Relaxed structures: WPt5

One point defect at a time was put into WPt5: Pt-on-W antisite; W-on-Pt antisite (next to 9 Pt and 3 W). The perfect cell has 24 atoms. Its lattice was held, and the atoms relaxed.

A neutral Pt-on-W antisite in WPt5 (R32), 24-atom cell, relaxed in r2SCAN:
{"group": "R32", "cell": {"a": 9.63, "c": 13.664}, "sites": [["Pt", "3a", 0, 0, 0], ["Pt", "6c", 0, 0, 0.3364], ["Pt", "9e", 0, 0.1663, 0.5], ["Pt", "9e", 0, 0.6635, 0.5], ["Pt", "18f", 0.0025, 0.5015, 0.3321], ["Pt", "18f", 0.0034, 0.1694, 0.1715], ["W", "9d", 0, 0.4985, 0]]}

A neutral Pt-on-W antisite in WPt5 (R32), 24-atom cell, relaxed in PBEsol:
{"group": "R32", "cell": {"a": 9.586, "c": 13.592}, "sites": [["Pt", "3a", 0, 0, 0], ["Pt", "6c", 0, 0, 0.336], ["Pt", "9e", 0, 0.1663, 0.5], ["Pt", "9e", 0, 0.664, 0.5], ["Pt", "18f", 0.0024, 0.5013, 0.3324], ["Pt", "18f", 0.0027, 0.1688, 0.1707], ["W", "9d", 0, 0.4987, 0]]}

A neutral W-on-Pt antisite (next to 9 Pt and 3 W) in WPt5 (R32), 24-atom cell, relaxed in r2SCAN:
{"group": "R3", "cell": {"a": 9.63, "c": 13.664}, "sites": [["Pt", "3a", 0, 0, 0.6658], ["Pt", "9b", 0.0005, 0.5021, 0.6672], ["Pt", "9b", 0.0006, 0.1661, 0.171], ["Pt", "9b", 0.0008, 0.168, 0.8334], ["Pt", "9b", 0.001, 0.667, 0.8335], ["Pt", "9b", 0.0049, 0.1671, 0.4959], ["Pt", "9b", 0.1652, 0.3348, 0.667], ["W", "3a", 0, 0, 0.3326], ["W", "3a", 0, 0, 0.999], ["W", "9b", 0.1656, 0.8302, 0.3327]]}

A neutral W-on-Pt antisite (next to 9 Pt and 3 W) in WPt5 (R32), 24-atom cell, relaxed in PBEsol:
{"group": "R3", "cell": {"a": 9.586, "c": 13.592}, "sites": [["Pt", "3a", 0, 0, 0.6658], ["Pt", "9b", 0.0007, 0.1662, 0.1707], ["Pt", "9b", 0.0009, 0.6671, 0.8335], ["Pt", "9b", 0.0009, 0.1679, 0.8335], ["Pt", "9b", 0.0048, 0.1673, 0.496], ["Pt", "9b", 0.1651, 0.8316, 0.0004], ["Pt", "9b", 0.1655, 0.3349, 0.6671], ["W", "3a", 0, 0, 0.3328], ["W", "3a", 0, 0, 0.9994], ["W", "9b", 0.1664, 0.8299, 0.3327]]}
